Trigonal MoPt2Ni2Si4 from first principles

MoPt2Ni2Si4 was built from CoPt2Ni2Si4 (P3m1; itself made from NiSi2 by substitution) by replacing Co by Mo.

GPAW relaxed the cell in PBE, with GPAW's PBE PAW data sets, plane waves to 650 eV, Gaussian smearing of 0.1 eV. That geometry also served for rSCAN (Quantum ESPRESSO). A copy was also relaxed with the machine-learned potential MACE-MPA-0.

Computing times, on virtual CPUs of a shared server
Method | k-points | One run
PBE (GPAW) | 10×10×4 | 2 min on 8 CPUs
rSCAN (Quantum ESPRESSO) | 10×10×4 | not given
MACE-MPA-0 | n/a | under 1 s on 1 CPU
One run is the wall time to compute the 9-atom cell from scratch, at fixed geometry with those k-points, plus any analysis of its bands, orbitals and charges, which differs between methods.

The density of states is a broadened average over interpolated bands, and can be 20% or more from the value at the Fermi level itself. The properties listed below are for a state with no moment on Ni.

Trigonal, P3m1 (No. 156), with a = 3.974 Å, c = 10.046 Å
Si 1c (2/3, 1/3, 0.8858), 1a (0, 0, 0.7364), 1b (1/3, 2/3, 0.5985), 1c (2/3, 1/3, 0.3844)
Mo 1a (0, 0, 0.9938)
Ni 1c (2/3, 1/3, 0.6515), 1b (1/3, 2/3, 0.3798)
Pt 1a (0, 0, 0.2648), 1b (1/3, 2/3, 0.1051)

At 0 K, MACE-MPA-0 finds almost no stiffness against one strain.

Property | PBE | MACE-MPA-0 | rSCAN
Formation energy (eV/atom) | −0.149 | −0.230 | n/a
Volume per atom (Å³) | 15.26 | 15.09 | n/a
Density of states at E_F (states/eV per atom) | 0.68 | n/a | 0.62

It has no band gap in PBE, and the states at the Fermi level are mainly Mo d and Pt d.